V2Ti2O7 (P-1)

The starting structure is a calculated one from the Alexandria database (agm005570215).

Structure relaxed by HSE06 in our DFT code. Relaxed separately: r2SCAN (our DFT code) and the machine-learned potential MACE-MPA-0.

Computing times, on virtual CPUs of a shared AMD EPYC server
Method | k-points | One run
HSE06 (our DFT code) | 5×5×5 | 2.8 min on 4 CPUs
r2SCAN (our DFT code) | 5×5×5 | 73 s on 2 CPUs
r2SCAN+rVV10 (our DFT code) | 5×5×5 | 45 s on 4 CPUs
SCAN+rVV10 (VASP) | 5×5×5 | not given
HSEsol (VASP) | 3×3×3 | not given
MACE-MPA-0 | n/a | under 1 s on 1 CPU
PBEsol+DMFT (w2dynamics) | 8×8×8 | not given
One run is the wall time to compute the 11-atom cell from scratch, at fixed geometry with those k-points, plus any analysis of its bands, orbitals and charges, which differs between methods. DMFT's k-points and times are for primitive cells, which can have fewer atoms, and one run covers its bands and all the iterations of its loop.

The spins were started parallel, and another order may lie lower. A review of the runs doubts the band gap and formation energy from HSE06 (our DFT code) and HSEsol (VASP), as the run may have ended in a false, metastable or unconverged electronic or spin state.

The crystal is triclinic (P-1). Its primitive cell in fractional coordinates:
a, b, c = 5.072, 5.232, 5.311 Å; α, β, γ = 102.83°, 103.54°, 93.25°
O 0 0 0
O 0.235 0.5273 0.4202
O 0.765 0.4727 0.5798
O 0.2527 0.0873 0.5836
O 0.7473 0.9127 0.4164
O 0.3461 0.6547 0.9311
O 0.6539 0.3453 0.0689
Ti 0.4867 0.3797 0.7286
Ti 0.5133 0.6203 0.2714
V 0.0482 0.8113 0.6993
V 0.9518 0.1887 0.3007

Ti has 5 O at 1.79 to 2.15 Å; V has 6 O at 1.76 to 2.27 Å.

Property | Method and value
Band gap (eV) | HSE06 gives 1.56, r2SCAN gives 0.63
Formation energy (eV/atom) | HSE06 gives −2.918, r2SCAN gives −2.958
Spin moment per atom (μB) | HSE06 gives 0.36, r2SCAN gives 0.36
Volume per atom (Å³) | HSE06 gives 12.07, r2SCAN gives 12.02, MACE-MPA-0 gives 12.62
Bulk modulus (GPa) | MACE-MPA-0 gives 113
Shear modulus (GPa) | MACE-MPA-0 gives 43

PBEsol in our DFT code disagrees on the band gap, giving 0.10 eV. Dynamical mean-field theory (PBEsol+DMFT in w2dynamics; U = 4.6 eV and J = 0.57 eV on Ti d; U = 5.8 eV and J = 0.64 eV on V d; a static U of 8 eV on O p) describes the paramagnet at 600 K. Such results depend on U and J, and some true Mott insulators stay metals. The paramagnet is a bad metal with frozen moments, and no quasiparticles at the Fermi level. It has unscreened d moments of up to 1.9 μB.

At 0 K, PBEsol in our DFT code finds no imaginary vibration at the zone centre.